W3Mo2S7Se3 (Cm)

The starting structure is that of WS2 (R3m), with 2/5 of the W replaced by Mo and 3/10 of the S replaced by Se in one ordered arrangement.

Method
Structure relaxed by r2SCAN+D3(BJ) in our DFT code. Also run on that structure: the hybrid HSE06+D3(BJ) (our DFT code). Relaxed separately: rVV10 (our DFT code).

Computing times, on virtual CPUs of a shared AMD EPYC server
Method | k-points | One run
r2SCAN+D3(BJ) (our DFT code) | 8×4×8 | 2.6 min on 2 CPUs
r2SCAN+D3(BJ) (VASP) | 8×4×8 | not given
rVV10 (our DFT code) | 8×4×8 | 3.1 min on 1 CPU
r2SCAN (our DFT code) | 8×4×8 | 92 s on 2 CPUs
HSE06+D3(BJ) (our DFT code) | 5×2×5 | 2.1 min on 2 CPUs
HISS+SOC (our DFT code) | 5×2×5 | 4.8 min on 12 CPUs
One run is the wall time to compute the 15-atom cell from scratch, at fixed geometry with those k-points, plus any analysis of its bands, orbitals and charges, which differs between methods. Semilocal runs correct the energies, forces and stresses of HSE06+D3(BJ) (our DFT code) and HISS+SOC (our DFT code) for a coarse k-mesh, and a single run's time leaves them out.

Spin-orbit coupling is left out of the properties listed below, though the crystal holds W. The formation energy's elemental references include the S8 molecule. The HSE06+D3(BJ) k-mesh is coarse, which can put its gap about 0.05 eV off.

Structure
The crystal is monoclinic, Cm (No. 8), with a = 23.997 Å, b = 3.208 Å, c = 7.303 Å, β = 91.4°. Its sites are S 2a (0.2336, 0, 0.714), 2a (0.8328, 0, 0.923), 2a (0.8991, 0, 0.566), 2a (0.4329, 0, 0.124), 2a (0.4967, 0, 0.759), 2a (0.0338, 0, 0.316), 2a (0.6339, 0, 0.512); Se 2a (0.3031, 0, 0.344), 2a (0.0999, 0, 0.934), 2a (0.7018, 0, 0.137); Mo 2a (0.1998, 0, 0.402), 2a (0.8000, 0, 0.608); W 2a (0.3986, 0, 0.811), 2a (0.9976, 0, 0.005), 2a (0.5991, 0, 0.201).

Stability
At 0 K, rVV10 finds no imaginary vibration at the zone centre.

Properties
Property | Method and value
Band gap (eV) | r2SCAN+D3(BJ) gives 1.04, HSE06+D3(BJ) gives 1.44, rVV10 gives 0.85
Formation energy (eV/atom) | r2SCAN+D3(BJ) gives −0.918, rVV10 gives −0.802
Volume per atom (Å³) | r2SCAN+D3(BJ) gives 18.73, rVV10 gives 19.41
Bulk modulus (GPa) | rVV10 gives 55

In r2SCAN+D3(BJ) the gap is indirect; the valence edge is mainly W d and Mo d.